Relaxed structures: GdPtP

Films of GdPtP with (11-20) faces were cut to different thicknesses. Each has the bulk's composition, and bare surfaces. The in-plane lattice was held at the bulk's, and all atoms relaxed.

GdPtP (P-6m2), spin-polarized, relaxed in PBEsol:
{"group": "P-6m2", "cell": {"a": 4.107, "c": 3.876}, "sites": [["Gd", "1a", 0, 0, 0], ["P", "1f", "2/3", "1/3", 0.5], ["Pt", "1d", "1/3", "2/3", 0.5]]}

The (11-20) surface of GdPtP (P-6m2), 4.1 Å film, spin-polarized, relaxed in PBEsol:
6
Lattice="3.8761 0 0 0 7.1128 0 0 0 15.0534" pbc="T T F"
P 1.938 5.91 6.427
Pt 1.938 1.166 6.582
Gd 0 3.594 6.753
Gd 0 0.037 8.3
Pt 1.938 4.722 8.471
P 1.938 2.353 8.627

The (11-20) surface of GdPtP (P-6m2), 6.2 Å film, spin-polarized, relaxed in PBEsol:
9
Lattice="3.8761 0 0 0 7.1128 0 0 0 17.1067" pbc="T T F"
P 1.938 5.805 6.35
Gd 0 3.623 6.632
Pt 1.938 1.063 6.723
Gd 0 0.02 8.553
P 1.938 2.541 8.553
Pt 1.938 4.909 8.553
Pt 1.938 1.063 10.383
Gd 0 3.623 10.474
P 1.938 5.805 10.757

The (11-20) surface of GdPtP (P-6m2), 8.2 Å film, spin-polarized, relaxed in PBEsol:
12
Lattice="3.8761 0 0 0 7.1128 0 0 0 19.1601" pbc="T T F"
P 1.938 5.788 6.46
Pt 1.938 1.071 6.64
Gd 0 3.639 6.642
Gd 0 0.002 8.48
P 1.938 2.465 8.504
Pt 1.938 4.816 8.672
Pt 1.938 1.26 10.489
Gd 0 3.559 10.68
P 1.938 6.022 10.656
Gd 0 0.083 12.518
Pt 1.938 4.628 12.52
P 1.938 2.232 12.7

The (11-20) surface of GdPtP (P-6m2), 10.3 Å film, spin-polarized, relaxed in PBEsol:
15
Lattice="3.8761 0 0 0 7.1128 0 0 0 21.2135" pbc="T T F"
P 1.938 5.771 6.376
Gd 0 3.591 6.641
Pt 1.938 1.029 6.671
Gd 0 0.031 8.517
P 1.938 2.448 8.554
Pt 1.938 4.828 8.576
Pt 1.938 1.245 10.607
Gd 0 3.614 10.607
P 1.938 5.977 10.607
Pt 1.938 4.828 12.638
Gd 0 0.031 12.696
P 1.938 2.448 12.659
Pt 1.938 1.029 14.543
Gd 0 3.591 14.572
P 1.938 5.771 14.838
